Crystal record: YLuCl5F (I4mm)

This crystal was modelled from ScF3 (Pm-3m) by replacing Sc by Lu, then replacing 50% of the Lu by Y in an ordered pattern, then replacing 83.3% of the F by Cl in an ordered pattern.

Method
r2SCAN: meta-GGA DFT (VASP), gave the structure
HSE06@PBE: hybrid DFT (GPAW), at the r2SCAN geometry
PBEsol: plane-wave DFT (GPAW), relaxed for itself

Computing times, on virtual CPUs of a shared Intel Xeon server
Method | k-points | One run
r2SCAN (VASP) | 5×5×5 | not given
r2SCAN (GPAW) | 5×5×5 | 15 min on 8 CPUs
PBEsol (GPAW) | 5×5×5 | 3.8 min on 2 CPUs
HSE06@PBE (GPAW) | 3×3×3 | 2.6 min on 4 CPUs
One run is the wall time to compute the 8-atom cell from scratch, at fixed geometry with those k-points, plus any analysis of its bands, orbitals and charges, which differs between methods.

A machine-learned potential finds that this structure, once disturbed, distorts and gains at least 34 meV per atom.

Structure
The crystal is tetragonal (I4mm). Its primitive cell in extended XYZ format, in Å:
8
Lattice="0 7.0386 0.3295 5.21 3.684 3.684 5.21 3.3545 -3.3545" pbc="T T T"
Cl 5.21 5.365 2.003
Cl 5.21 5.227 -1.509
Cl 5.21 8.877 2.141
Cl 2.629 7.052 0.316
Cl 7.791 7.052 0.316
F 5.21 8.691 -1.323
Y 5.21 10.23 -2.862
Lu 5.21 7.17 0.199

Properties
Property | Method and value
Band gap (eV) | r2SCAN gives 4.49, HSE06@PBE gives 5.52, PBEsol gives 3.84
Formation energy (eV/atom) | r2SCAN gives −2.806, PBEsol gives −2.543
Volume per atom (Å³) | r2SCAN gives 32.19, PBEsol gives 31.39
Harmonic-mean electron mass (m_e) | r2SCAN gives 0.692, PBEsol gives 0.650

In r2SCAN the gap is direct in this ordered cell; the valence edge is mainly Cl p; the conduction edge is mainly Y d and Lu d. mBJ in the program VASP has no result, as it failed a test of convergence.

Stability
At 0 K, the machine-learned potential PET-MAD-S 1.6 finds it unstable, with imaginary vibration at the zone centre (down to 52i cm⁻¹).